Crystal record: TaWGe (P3m1)

TaWGe was derived from TaWC (P3m1; itself made from Ta2C by substitution) by replacing C by Ge.

How was it computed?
PBE: plane-wave DFT (GPAW), gave the structure
PET-OMAD-S: machine-learned potential, relaxed for itself

Computing times, on virtual CPUs of a shared server
Method | k-points | One run
PBE (GPAW) | 11×11×6 | 97 s on 2 CPUs
LAK (VASP) | 11×11×6 | not given
PET-OMAD-S | n/a | under 1 s on 1 CPU
One run is the wall time to compute the 3-atom cell from scratch, at fixed geometry with those k-points, plus any analysis of its bands, orbitals and charges, which differs between methods.

The plasma energy is the unscreened one, from the bands' slopes on the Fermi surface, which was sampled on a fine grid of its own, and not on the k-mesh. It is not the plasmon's energy, which is shifted by transitions between bands. Among metals that have been measured, Drude fits to optical data mostly come within 10% of such values for simple and noble metals. They are up to about 40% lower for transition metals and their compounds, and lower still for strongly correlated ones. The mean over directions is a root mean square. Spin-orbit coupling can matter with Ta and W: in tests on metals with 5d elements, it lowered the plasma energy by 5% typically and 17% at most. The product ρλ of resistivity and mean free path follows from the Fermi surface alone, which was sampled on a fine grid of its own, and not on the k-mesh. It assumes one mean free path λ for all electrons, and gives neither ρ nor λ by itself. The smaller it is, the less resistivity a thin film's or wire's surfaces add. As a guide to real films it is rough: among metals that have been measured, fits to resistivity against thickness match it for some, and are larger for most, at times tenfold. The mean over directions is a harmonic one. Spin-orbit coupling can matter with Ta and W: in tests on W and Pt, it raised ρλ by 10 to 25%.

Where are the atoms?
The crystal is trigonal (P3m1). Its primitive cell in extended XYZ format, in Å:
3
Lattice="3.1955 0 0 -1.5977 2.7674 0 0 0 5.9554" pbc="T T T"
Ge 0 0 5.907
Ta 0 1.845 2.029
W 1.598 0.922 3.974

What is known of its stability?
At 0 K, PET-OMAD-S finds no imaginary vibration in a supercell of 12 atoms. In PBE it is unstable against its elements.

What does the calculation predict?
Property | Method and value
Formation energy (eV/atom) | PBE gives 0.291, PET-OMAD-S gives 0.257
Volume per atom (Å³) | PBE gives 17.55, PET-OMAD-S gives 16.95
Drude plasma energy (mean over directions), in eV | PBE gives 4.39
Resistivity times mean free path, ρλ (mean over directions), in 10⁻¹⁶ Ω m² | PBE gives 13.67

It has no band gap in PBE, and the states at the Fermi level are mainly W d and Ta d.